Relaxed structures: In3Ga4P6As

In In3Ga4P6As, every In atom was replaced by Al or Sb. Each began in the structure of In3Ga4P6As, and the atoms and the lattice relaxed within its symmetry.

In3Ga4P6As (R3m), relaxed in r2SCAN (VASP):
{"group": "R3m", "cell": {"a": 4.011, "c": 69.074}, "sites": [["As", "3a", 0, 0, 0.4651], ["Ga", "3a", 0, 0, 0.0009], ["Ga", "3a", 0, 0, 0.1437], ["Ga", "3a", 0, 0, 0.4296], ["Ga", "3a", 0, 0, 0.8551], ["In", "3a", 0, 0, 0.2867], ["In", "3a", 0, 0, 0.5695], ["In", "3a", 0, 0, 0.7153], ["P", "3a", 0, 0, 0.035], ["P", "3a", 0, 0, 0.1778], ["P", "3a", 0, 0, 0.3236], ["P", "3a", 0, 0, 0.6062], ["P", "3a", 0, 0, 0.7523], ["P", "3a", 0, 0, 0.8892]]}

Al3Ga4P6As (R3m), relaxed in PBEsol (VASP):
{"group": "R3m", "cell": {"a": 3.877, "c": 66.478}, "sites": [["Al", "3a", 0, 0, 0.2864], ["Al", "3a", 0, 0, 0.4283], ["Al", "3a", 0, 0, 0.7143], ["As", "3a", 0, 0, 0.5358], ["Ga", "3a", 0, 0, 0.0003], ["Ga", "3a", 0, 0, 0.1423], ["Ga", "3a", 0, 0, 0.5725], ["Ga", "3a", 0, 0, 0.8559], ["P", "3a", 0, 0, 0.1067], ["P", "3a", 0, 0, 0.2508], ["P", "3a", 0, 0, 0.3927], ["P", "3a", 0, 0, 0.6787], ["P", "3a", 0, 0, 0.8206], ["P", "3a", 0, 0, 0.9648]]}

Sb3Ga4P6As (R3m), unstable to distortion according to a learned potential, relaxed in PBEsol (VASP):
{"group": "R3m", "cell": {"a": 3.842, "c": 80.14}, "sites": [["As", "3a", 0, 0, 0.5344], ["Ga", "3a", 0, 0, 0.151], ["Ga", "3a", 0, 0, 0.5655], ["Ga", "3a", 0, 0, 0.8568], ["Ga", "3a", 0, 0, 0.9951], ["P", "3a", 0, 0, 0.1209], ["P", "3a", 0, 0, 0.2413], ["P", "3a", 0, 0, 0.3953], ["P", "3a", 0, 0, 0.6701], ["P", "3a", 0, 0, 0.827], ["P", "3a", 0, 0, 0.9643], ["Sb", "3a", 0, 0, 0.2801], ["Sb", "3a", 0, 0, 0.437], ["Sb", "3a", 0, 0, 0.7112]]}
